Relaxed structures: MoRu2

Films of MoRu2 with (110) faces were cut to different thicknesses. Each has the bulk's composition, and bare surfaces. Indices refer to the conventional cell of the ordered crystal (C2/m). On the hexagonal axes of the simpler crystal in which Mo and Ru aren't told apart, (110) is of the type {21-31}. The in-plane lattice was held at the bulk's, and all atoms relaxed.

MoRu2 (C2/m), relaxed in r2SCAN:
{"group": "C2/m", "cell": {"a": 9.967, "b": 2.728, "c": 6.459, "beta": 104.04}, "sites": [["Mo", "4i", 0.0328, 0.5, 0.7999], ["Ru", "4i", 0.1428, 0, 0.5248], ["Ru", "4i", 0.1963, 0, 0.1365]]}

MoRu2 (C2/m), relaxed in PBEsol:
{"group": "C2/m", "cell": {"a": 9.913, "b": 2.715, "c": 6.425, "beta": 103.91}, "sites": [["Mo", "4i", 0.0317, 0.5, 0.8012], ["Ru", "4i", 0.1426, 0, 0.5257], ["Ru", "4i", 0.1966, 0, 0.1376]]}

The (110) surface of MoRu2 (C2/m), 5.2 Å film, relaxed in r2SCAN:
12
Lattice="6.4592 -0.0081 0 -1.2034 5.0252 0 0 0 18.0595" pbc="T T F"
Mo 1.145 0.149 6.982
Ru 0.471 2.556 7.35
Ru 2.994 2.133 7.498
Ru 2.15 4.508 8.042
Ru 4.769 3.967 8.231
Mo 5.052 1.337 8.579
Mo 1.404 0.877 9.481
Ru 0.484 3.272 9.829
Ru 3.103 2.731 10.018
Ru 3.463 0.08 10.561
Ru 4.782 4.683 10.709
Mo 5.311 2.065 11.077

The (110) surface of MoRu2 (C2/m), 5.2 Å film, relaxed in PBEsol:
12
Lattice="6.4245 -0.0007 0 -1.1913 4.9991 0 0 0 18.0595" pbc="T T F"
Mo 1.173 0.078 6.841
Ru 0.505 2.487 7.387
Ru 3.004 2.089 7.461
Ru 2.133 4.456 8.061
Ru 4.806 3.925 8.228
Mo 5.001 1.365 8.75
Mo 1.423 0.845 9.31
Ru 0.427 3.284 9.832
Ru 3.1 2.754 9.999
Ru 3.42 0.121 10.598
Ru 4.728 4.722 10.672
Mo 5.251 2.132 11.219

The (110) surface of MoRu2 (C2/m), 7.8 Å film, relaxed in r2SCAN:
18
Lattice="6.4592 -0.0081 0 -1.2034 5.0252 0 0 0 20.6721" pbc="T T F"
Mo 1.132 0.06 6.783
Ru 3.052 2.067 7.436
Ru 0.442 2.464 7.375
Ru 2.136 4.428 8.045
Ru 4.797 3.978 8.224
Mo 4.988 1.385 8.759
Mo 1.396 0.792 9.167
Ru 0.393 3.285 9.811
Ru 3.03 2.786 9.991
Ru 3.425 0.169 10.681
Ru 4.859 4.695 10.861
Mo 5.059 2.163 11.505
Mo 1.467 1.57 11.914
Ru 0.455 4.002 12.448
Ru 3.116 3.551 12.627
Ru 3.404 0.888 13.236
Ru 6.013 0.491 13.297
Mo 5.323 2.895 13.89

The (110) surface of MoRu2 (C2/m), 7.8 Å film, relaxed in PBEsol:
18
Lattice="6.4245 -0.0007 0 -1.1913 4.9991 0 0 0 20.6721" pbc="T T F"
Mo 1.149 0.061 6.784
Ru 0.451 2.464 7.378
Ru 3.034 2.055 7.451
Ru 2.132 4.418 8.067
Ru 4.78 3.961 8.232
Mo 4.981 1.383 8.788
Mo 1.372 0.803 9.173
Ru 0.403 3.28 9.812
Ru 3.024 2.774 9.99
Ru 3.4 0.173 10.682
Ru 4.83 4.666 10.861
Mo 5.053 2.144 11.499
Mo 1.443 1.564 11.884
Ru 0.453 3.985 12.44
Ru 3.101 3.528 12.605
Ru 3.391 0.892 13.222
Ru 5.973 0.483 13.294
Mo 5.275 2.886 13.888

The (110) surface of MoRu2 (C2/m), 10.5 Å film, relaxed in r2SCAN:
24
Lattice="6.4592 -0.0081 0 -1.2034 5.0252 0 0 0 23.2848" pbc="T T F"
Mo 1.144 0.034 6.766
Ru 0.465 2.434 7.337
Ru 3.07 2.067 7.407
Ru 2.124 4.412 8.051
Ru 4.807 3.968 8.206
Mo 4.992 1.391 8.788
Mo 1.373 0.805 9.16
Ru 0.377 3.278 9.787
Ru 3.029 2.766 9.992
Ru 3.422 0.141 10.682
Ru 4.838 4.663 10.836
Mo 5.063 2.144 11.505
Mo 1.391 1.551 11.78
Ru 0.413 4.058 12.449
Ru 3.033 3.554 12.603
Ru 3.425 0.929 13.293
Ru 6.078 0.417 13.498
Mo 5.081 2.89 14.125
Mo 1.463 2.304 14.497
Ru 0.445 4.752 15.079
Ru 3.127 4.308 15.234
Ru 5.99 1.262 15.948
Ru 3.384 1.628 15.878
Mo 5.31 3.662 16.518

The (110) surface of MoRu2 (C2/m), 10.5 Å film, relaxed in PBEsol:
24
Lattice="6.4245 -0.0007 0 -1.1913 4.9991 0 0 0 23.2848" pbc="T T F"
Mo 1.16 0.04 6.776
Ru 3.053 2.048 7.436
Ru 0.47 2.438 7.35
Ru 2.125 4.398 8.077
Ru 4.79 3.951 8.223
Mo 4.988 1.383 8.818
Mo 1.359 0.811 9.171
Ru 0.387 3.271 9.798
Ru 3.025 2.759 9.997
Ru 3.397 0.148 10.692
Ru 4.81 4.644 10.842
Mo 5.056 2.126 11.517
Mo 1.368 1.558 11.768
Ru 0.423 4.039 12.443
Ru 3.027 3.536 12.592
Ru 3.399 0.925 13.287
Ru 6.037 0.414 13.486
Mo 5.065 2.873 14.114
Mo 1.436 2.301 14.466
Ru 0.443 4.733 15.062
Ru 3.108 4.286 15.207
Ru 3.371 1.637 15.849
Ru 5.954 1.247 15.935
Mo 5.264 3.645 16.509
